Orthorhombic TiZr2S6 from first principles

TiZr2S6 was derived from HfZr2O6 (Immm; itself made from ZrO2 by substitution) by replacing Hf by Ti, then replacing O by S.

The DFT code relaxed the cell in PBE, with the DFT code's soft PAW datasets, plane waves to 420 eV, Gaussian smearing of 0.1 eV. That geometry also served for r2SCAN. A copy was also relaxed with the machine-learned potential MACE-MPA-0.

Computing times, on virtual CPUs of a shared Intel Xeon (Granite Rapids) server
Method | k-points | One run
PBE | 7×7×7 | 2.6 min on 2 CPUs
r2SCAN | 7×7×7 | 3.3 min on 2 CPUs
MACE-MPA-0 | n/a | under 1 s on 1 CPU
One run is the wall time to compute the 9-atom cell from scratch, at fixed geometry with those k-points, plus any analysis of its bands, orbitals and charges, which differs between methods.

A machine-learned potential finds that this structure, once disturbed, distorts and gains at least 264 meV per atom. The density of states is a broadened average over interpolated bands, and can be 20% or more from the value at the Fermi level itself. The formation energy's elemental references include the S8 molecule. The spins were started parallel, and another order may lie lower.

Orthorhombic, Immm (No. 71), with a = 4.614 Å, b = 6.214 Å, c = 12.275 Å
S 4h (1/2, 0.228, 0), 8l (0, 0.260, 0.1612)
Zr 4i (0, 0, 0.3350)
Ti 2a (0, 0, 0)

Property | PBE | MACE-MPA-0 | r2SCAN
Formation energy (eV/atom) | −1.138 | −1.173 | n/a
Spin moment per atom (μB) | 0.03 | n/a | 0.02
Volume per atom (Å³) | 19.55 | 19.41 | n/a
Bulk modulus (GPa) | n/a | 103 | n/a
Density of states at E_F (states/eV per atom) | 0.43 | n/a | 0.32

It has no band gap in PBE, and the states at the Fermi level are mainly Ti d and S p.

At 0 K, MACE-MPA-0 finds it unstable, with imaginary vibration in a supercell of 36 atoms (down to 74i cm⁻¹).